Monoclinic Sc2CoMoO6 from first principles

This crystal was derived from Sc2CoIrO6 (P-1; itself made from LaCoO3 by substitution) by replacing Ir by Mo.

Method
GPAW relaxed the cell in PBE, with GPAW's PBE PAW data sets, plane waves to 800 eV, Gaussian smearing of 0.1 eV. A copy was also relaxed with the machine-learned potential SevenNet-l3i5.

Computing times, on virtual CPUs of a shared server
Method | k-points | One run
PBE (GPAW) | 7×7×7 | 9.1 min on 8 CPUs
SevenNet-l3i5 | n/a | under 1 s on 1 CPU
One run is the wall time to compute the 10-atom cell from scratch, at fixed geometry with those k-points, plus any analysis of its bands, orbitals and charges, which differs between methods.

PBE often misses the gap of magnetic compounds like this one. The spins were started parallel, and another order may lie lower.

Structure
The crystal is monoclinic (C2/m). Its primitive cell in extended XYZ format, in Å:
10
Lattice="5.5435 0.0207 0.0156 2.7523 4.9278 0.3806 2.7519 1.973 4.4616" pbc="T T T"
O 2.757 2.353 1.649
O 8.291 4.568 3.209
O 5.516 4.558 3.201
O 5.532 2.363 1.657
O 6.908 5.021 0.867
O 4.139 1.9 3.991
Sc 6.91 2.955 3.181
Sc 4.138 3.967 1.677
Co 1.376 2.464 0.19
Mo 4.148 0.997 2.239

Properties
Property | Method and value
Volume per atom (Å³) | SevenNet-l3i5 gives 12.36
Bulk modulus (GPa) | SevenNet-l3i5 gives 76

Stability
At 0 K, SevenNet-l3i5 finds it unstable, with imaginary vibration in a supercell of 80 atoms (down to 86i cm⁻¹).